Tetragonal LaAgBiSb from first principles

The starting structure is that of LaAuSb2 (P4/nmm), with Au replaced by Ag and half of the Sb replaced by Bi in one ordered arrangement.

PBE: plane-wave DFT, gave the structure
r2SCAN+SOC: meta-GGA DFT, relaxed for itself
MACE-MPA-0: machine-learned potential, relaxed for itself

Computing times, on virtual CPUs of a shared Intel Xeon (Granite Rapids) server
Method | k-points | One run
PBE | 9×9×4 | 2.1 min on 1 CPU
r2SCAN+SOC | 9×9×4 | 2 min on 16 CPUs
MACE-MPA-0 | n/a | under 1 s on 1 CPU
One run is the wall time to compute the 8-atom cell from scratch, at fixed geometry with those k-points, plus any analysis of its bands, orbitals and charges, which differs between methods.

The density of states is a broadened average over interpolated bands, and can be 20% or more from the value at the Fermi level itself.

The crystal is tetragonal (P4/nmm). Its primitive cell in POSCAR format:
LaAgBiSb
1.0
4.5301 0 0
0 4.5301 0
0 0 10.8825
Ag Sb La Bi
2 2 2 2
Direct
0 0 0
0.5 0.5 0
0 0.5 0.8309
0.5 0 0.1691
0 0.5 0.2502
0.5 0 0.7498
0 0 0.5
0.5 0.5 0.5

At 0 K, PBE finds no imaginary vibration at the zone centre.

Property | Method and value
Formation energy (eV/atom) | PBE gives −0.694, r2SCAN+SOC gives −0.794, MACE-MPA-0 gives −0.708
Volume per atom (Å³) | PBE gives 27.92, r2SCAN+SOC gives 27.77, MACE-MPA-0 gives 27.92
Bulk modulus (GPa) | PBE gives 58, MACE-MPA-0 gives 60
Density of states at E_F (states/eV per atom) | PBE gives 0.28, r2SCAN+SOC gives 0.19
Shear modulus (GPa) | PBE gives 30, MACE-MPA-0 gives 29
Highest phonon at Γ (cm⁻¹) | PBE gives 139, MACE-MPA-0 gives 123

It has no band gap in PBE.